Relaxed structures: AlB2N2P

A uniaxial stress strained AlB2N2P along [110]. Positive strain is tensile. Indices refer to the conventional cell of the ordered crystal (I-4m2). The atoms and the rest of the lattice relaxed, so that the only stress is the imposed one.

AlB2N2P (I-4m2), -3% uniaxial strain along [110], relaxed in r2SCAN (VASP):
{"group": "F222", "cell": {"a": 4.088, "b": 4.249, "c": 12.731}, "sites": [["Al", "4a", 0, 0, 0], ["B", "8g", 0, 0, 0.344], ["N", "8h", 0.25, 0.25, 0.0885], ["P", "4d", 0.25, 0.25, 0.75]]}

AlB2N2P (I-4m2), -3% uniaxial strain along [110], relaxed in PBEsol (VASP):
{"group": "F222", "cell": {"a": 4.074, "b": 4.237, "c": 12.757}, "sites": [["Al", "4a", 0, 0, 0], ["B", "8g", 0, 0, 0.3446], ["N", "8h", 0.25, 0.25, 0.0895], ["P", "4d", 0.25, 0.25, 0.75]]}

AlB2N2P (I-4m2), -1.5% uniaxial strain along [110], relaxed in r2SCAN (VASP):
{"group": "F222", "cell": {"a": 4.152, "b": 4.231, "c": 12.68}, "sites": [["Al", "4a", 0, 0, 0], ["B", "8g", 0, 0, 0.344], ["N", "8h", 0.25, 0.25, 0.0883], ["P", "4d", 0.25, 0.25, 0.75]]}

AlB2N2P (I-4m2), -1.5% uniaxial strain along [110], relaxed in PBEsol (VASP):
{"group": "F222", "cell": {"a": 4.137, "b": 4.218, "c": 12.705}, "sites": [["Al", "4a", 0, 0, 0], ["B", "8g", 0, 0, 0.3446], ["N", "8h", 0.25, 0.25, 0.0893], ["P", "4d", 0.25, 0.25, 0.75]]}

AlB2N2P (I-4m2), +1.5% uniaxial strain along [110], relaxed in r2SCAN (VASP):
{"group": "F222", "cell": {"a": 4.199, "b": 4.278, "c": 12.589}, "sites": [["Al", "4a", 0, 0, 0], ["B", "8g", 0, 0, 0.344], ["N", "8h", 0.25, 0.25, 0.5879], ["P", "4c", 0.25, 0.25, 0.25]]}

AlB2N2P (I-4m2), +1.5% uniaxial strain along [110], relaxed in PBEsol (VASP):
{"group": "F222", "cell": {"a": 4.183, "b": 4.263, "c": 12.611}, "sites": [["Al", "4a", 0, 0, 0], ["B", "8g", 0, 0, 0.3446], ["N", "8h", 0.25, 0.25, 0.5889], ["P", "4c", 0.25, 0.25, 0.25]]}

AlB2N2P (I-4m2), +3% uniaxial strain along [110], relaxed in r2SCAN (VASP):
{"group": "F222", "cell": {"a": 4.185, "b": 4.341, "c": 12.548}, "sites": [["Al", "4a", 0, 0, 0], ["B", "8g", 0, 0, 0.3439], ["N", "8h", 0.25, 0.25, 0.5877], ["P", "4c", 0.25, 0.25, 0.25]]}

AlB2N2P (I-4m2), +3% uniaxial strain along [110], relaxed in PBEsol (VASP):
{"group": "F222", "cell": {"a": 4.167, "b": 4.326, "c": 12.568}, "sites": [["Al", "4a", 0, 0, 0], ["B", "8g", 0, 0, 0.3445], ["N", "8h", 0.25, 0.25, 0.5887], ["P", "4c", 0.25, 0.25, 0.25]]}

AlB2N2P (I-4m2), +3% uniaxial strain along [110], other dimensions held, relaxed in r2SCAN (VASP):
{"group": "F222", "cell": {"a": 4.215, "b": 4.341, "c": 12.633}, "sites": [["Al", "4a", 0, 0, 0], ["B", "8g", 0, 0, 0.3437], ["N", "8h", 0.25, 0.25, 0.5876], ["P", "4c", 0.25, 0.25, 0.25]]}

AlB2N2P (I-4m2), +3% uniaxial strain along [110], other dimensions held, relaxed in PBEsol (VASP):
{"group": "F222", "cell": {"a": 4.2, "b": 4.326, "c": 12.656}, "sites": [["Al", "4a", 0, 0, 0], ["B", "8g", 0, 0, 0.3443], ["N", "8h", 0.25, 0.25, 0.5887], ["P", "4c", 0.25, 0.25, 0.25]]}
